Relaxed structures: CdMgTe2

In CdMgTe2, one Te atom in 18 (next to 1 Cd and 3 Mg) was replaced by Cl, Br or Sb. All runs used one cell of 36 atoms, in which the atoms and the lattice relaxed.

Cl substituting for Te (next to 1 Cd and 3 Mg) in CdMgTe2 (P3m1), 1 in 18, relaxed in PBE (Quantum ESPRESSO):
{"group": "R3m", "cell": {"a": 13.975, "c": 22.778}, "sites": [["Cd", "3a", 0, 0, 0.3279], ["Cd", "3a", 0, 0, 0.607], ["Cd", "3a", 0, 0, 0.9401], ["Cd", "18c", 0.0036, 0.3365, 0.6101], ["Cl", "3a", 0, 0, 0.1348], ["Mg", "9b", 0.1053, 0.5526, 0.1124], ["Mg", "9b", 0.1066, 0.2132, 0.1113], ["Mg", "9b", 0.1103, 0.5552, 0.4428], ["Te", "3a", 0, 0, 0.4789], ["Te", "3a", 0, 0, 0.8146], ["Te", "9b", 0.1011, 0.5505, 0.9883], ["Te", "9b", 0.1094, 0.2188, 0.9877], ["Te", "9b", 0.1109, 0.2219, 0.652], ["Te", "18c", 0.0055, 0.3378, 0.8171]]}

Br substituting for Te (next to 1 Cd and 3 Mg) in CdMgTe2 (P3m1), 1 in 18, relaxed in PBE (Quantum ESPRESSO):
{"group": "R3m", "cell": {"a": 14.0, "c": 22.788}, "sites": [["Br", "3a", 0, 0, 0.1423], ["Cd", "3a", 0, 0, 0.3151], ["Cd", "3a", 0, 0, 0.6074], ["Cd", "3a", 0, 0, 0.9416], ["Cd", "18c", 0.0033, 0.3359, 0.6103], ["Mg", "9b", 0.1069, 0.5534, 0.1125], ["Mg", "9b", 0.1108, 0.2217, 0.7763], ["Mg", "9b", 0.1109, 0.2218, 0.1108], ["Te", "3a", 0, 0, 0.4803], ["Te", "3a", 0, 0, 0.8157], ["Te", "9b", 0.1023, 0.5512, 0.9882], ["Te", "9b", 0.1099, 0.2197, 0.9876], ["Te", "9b", 0.1105, 0.221, 0.6522], ["Te", "18c", 0.0038, 0.3354, 0.8172]]}

Sb substituting for Te (next to 1 Cd and 3 Mg) in CdMgTe2 (P3m1), 1 in 18, spin-polarized, relaxed in PBE (Quantum ESPRESSO):
{"group": "R3m", "cell": {"a": 13.908, "c": 22.859}, "sites": [["Cd", "3a", 0, 0, 0.2693], ["Cd", "3a", 0, 0, 0.6113], ["Cd", "3a", 0, 0, 0.9439], ["Cd", "18c", 0.0005, 0.3356, 0.9438], ["Mg", "9b", 0.1109, 0.5554, 0.4458], ["Mg", "9b", 0.1109, 0.2219, 0.4458], ["Mg", "9b", 0.1111, 0.5555, 0.7773], ["Sb", "3a", 0, 0, 0.1488], ["Te", "3a", 0, 0, 0.4857], ["Te", "3a", 0, 0, 0.8181], ["Te", "9b", 0.1097, 0.5549, 0.6536], ["Te", "9b", 0.1098, 0.2197, 0.3224], ["Te", "9b", 0.1107, 0.5554, 0.3218], ["Te", "18c", 0, 0.3331, 0.485]]}
